Relaxed structures: InGa2AlSb2As2

Hydrostatic pressure was applied to InGa2AlSb2As2. The atoms and the lattice relaxed at each pressure.

InGa2AlSb2As2 (Cm), at 0.5 GPa, relaxed in PBE:
{"group": "Cm", "cell": {"a": 14.247, "b": 4.299, "c": 7.426, "beta": 99.88}, "sites": [["Al", "2a", 0.0057, 0.5, 0.4849], ["As", "2a", 0.0668, 0.5, 0.1959], ["As", "2a", 0.3041, 0.5, 0.9402], ["Ga", "2a", 0.2447, 0.5, 0.2401], ["Ga", "2a", 0.2549, 0, 0.7617], ["In", "2a", 0.4942, 0.5, 0.0125], ["Sb", "2a", 0.0654, 0, 0.6806], ["Sb", "2a", 0.3143, 0, 0.434]]}

InGa2AlSb2As2 (Cm), at 1 GPa, relaxed in PBE:
{"group": "Cm", "cell": {"a": 14.204, "b": 4.285, "c": 7.402, "beta": 99.89}, "sites": [["Al", "2a", 0.0057, 0.5, 0.4849], ["As", "2a", 0.0668, 0.5, 0.1959], ["As", "2a", 0.304, 0.5, 0.9401], ["Ga", "2a", 0.2447, 0.5, 0.2401], ["Ga", "2a", 0.255, 0, 0.7617], ["In", "2a", 0.4941, 0.5, 0.0125], ["Sb", "2a", 0.0654, 0, 0.6807], ["Sb", "2a", 0.3143, 0, 0.4341]]}

InGa2AlSb2As2 (Cm), at 2 GPa, relaxed in PBE:
{"group": "Cm", "cell": {"a": 14.121, "b": 4.26, "c": 7.357, "beta": 99.89}, "sites": [["Al", "2a", 0.0057, 0.5, 0.485], ["As", "2a", 0.0669, 0.5, 0.1957], ["As", "2a", 0.3038, 0.5, 0.9399], ["Ga", "2a", 0.2447, 0.5, 0.2401], ["Ga", "2a", 0.2551, 0, 0.7618], ["In", "2a", 0.4939, 0.5, 0.0125], ["Sb", "2a", 0.0655, 0, 0.6809], ["Sb", "2a", 0.3143, 0, 0.4341]]}
